Relaxed structures: MoIr2Co

In MoIr2Co, every Ir atom was replaced by Ru, Ag or Pt. Each began in the structure of MoIr2Co, and the atoms and the lattice relaxed within its symmetry.

MoAg2Co (Cmcm), held on the lattice of MoIr2Co, relaxed in PBEsol (VASP):
{"group": "Cmcm", "cell": {"a": 5.38, "b": 9.266, "c": 4.26}, "sites": [["Ag", "8g", 0.2475, 0.4243, 0.75], ["Co", "4c", 0, 0.3165, 0.25], ["Mo", "4c", 0, 0.1845, 0.75]]}
